Relaxed structures: Ba2PbSn3O9

Hydrostatic pressure was applied to Ba2PbSn3O9. The atoms and the lattice relaxed at each pressure.

Ba2PbSn3O9 (P4/mmm), at 2.5 GPa, relaxed in r2SCAN (VASP):
{"group": "P4/mmm", "cell": {"a": 4.098, "c": 12.285}, "sites": [["Ba", "2h", 0.5, 0.5, 0.1682], ["O", "1b", 0, 0, 0.5], ["O", "2f", 0, 0.5, 0], ["O", "2g", 0, 0, 0.1677], ["O", "4i", 0, 0.5, 0.3358], ["Pb", "1d", 0.5, 0.5, 0.5], ["Sn", "1a", 0, 0, 0], ["Sn", "2g", 0, 0, 0.3354]]}

Ba2PbSn3O9 (P4/mmm), at 2.5 GPa, relaxed in PBE (VASP):
{"group": "P4/mmm", "cell": {"a": 4.138, "c": 12.405}, "sites": [["Ba", "2h", 0.5, 0.5, 0.1682], ["O", "1b", 0, 0, 0.5], ["O", "2f", 0, 0.5, 0], ["O", "2g", 0, 0, 0.1677], ["O", "4i", 0, 0.5, 0.3353], ["Pb", "1d", 0.5, 0.5, 0.5], ["Sn", "1a", 0, 0, 0], ["Sn", "2g", 0, 0, 0.3354]]}

Ba2PbSn3O9 (P4/mmm), at 5 GPa, relaxed in r2SCAN (VASP):
{"group": "P4/mmm", "cell": {"a": 4.079, "c": 12.229}, "sites": [["Ba", "2h", 0.5, 0.5, 0.1682], ["O", "1b", 0, 0, 0.5], ["O", "2f", 0, 0.5, 0], ["O", "2g", 0, 0, 0.1677], ["O", "4i", 0, 0.5, 0.3358], ["Pb", "1d", 0.5, 0.5, 0.5], ["Sn", "1a", 0, 0, 0], ["Sn", "2g", 0, 0, 0.3354]]}

Ba2PbSn3O9 (P4/mmm), at 5 GPa, relaxed in PBE (VASP):
{"group": "P4/mmm", "cell": {"a": 4.116, "c": 12.339}, "sites": [["Ba", "2h", 0.5, 0.5, 0.1681], ["O", "1b", 0, 0, 0.5], ["O", "2f", 0, 0.5, 0], ["O", "2g", 0, 0, 0.1677], ["O", "4i", 0, 0.5, 0.3353], ["Pb", "1d", 0.5, 0.5, 0.5], ["Sn", "1a", 0, 0, 0], ["Sn", "2g", 0, 0, 0.3353]]}

Ba2PbSn3O9 (P4/mmm), at 7.5 GPa, relaxed in r2SCAN (VASP):
{"group": "P4/mmm", "cell": {"a": 4.061, "c": 12.175}, "sites": [["Ba", "2h", 0.5, 0.5, 0.1682], ["O", "1b", 0, 0, 0.5], ["O", "2f", 0, 0.5, 0], ["O", "2g", 0, 0, 0.1677], ["O", "4i", 0, 0.5, 0.3357], ["Pb", "1d", 0.5, 0.5, 0.5], ["Sn", "1a", 0, 0, 0], ["Sn", "2g", 0, 0, 0.3353]]}

Ba2PbSn3O9 (P4/mmm), at 7.5 GPa, relaxed in PBE (VASP):
{"group": "P4/mmm", "cell": {"a": 4.096, "c": 12.278}, "sites": [["Ba", "2h", 0.5, 0.5, 0.1681], ["O", "1b", 0, 0, 0.5], ["O", "2f", 0, 0.5, 0], ["O", "2g", 0, 0, 0.1677], ["O", "4i", 0, 0.5, 0.3353], ["Pb", "1d", 0.5, 0.5, 0.5], ["Sn", "1a", 0, 0, 0], ["Sn", "2g", 0, 0, 0.3353]]}

Ba2PbSn3O9 (P4/mmm), at 10 GPa, relaxed in r2SCAN (VASP):
{"group": "P4/mmm", "cell": {"a": 4.045, "c": 12.126}, "sites": [["Ba", "2h", 0.5, 0.5, 0.1682], ["O", "1b", 0, 0, 0.5], ["O", "2f", 0, 0.5, 0], ["O", "2g", 0, 0, 0.1676], ["O", "4i", 0, 0.5, 0.3357], ["Pb", "1d", 0.5, 0.5, 0.5], ["Sn", "1a", 0, 0, 0], ["Sn", "2g", 0, 0, 0.3353]]}

Ba2PbSn3O9 (P4/mmm), at 10 GPa, relaxed in PBE (VASP):
{"group": "P4/mmm", "cell": {"a": 4.077, "c": 12.221}, "sites": [["Ba", "2h", 0.5, 0.5, 0.1681], ["O", "1b", 0, 0, 0.5], ["O", "2f", 0, 0.5, 0], ["O", "2g", 0, 0, 0.1676], ["O", "4i", 0, 0.5, 0.3353], ["Pb", "1d", 0.5, 0.5, 0.5], ["Sn", "1a", 0, 0, 0], ["Sn", "2g", 0, 0, 0.3352]]}
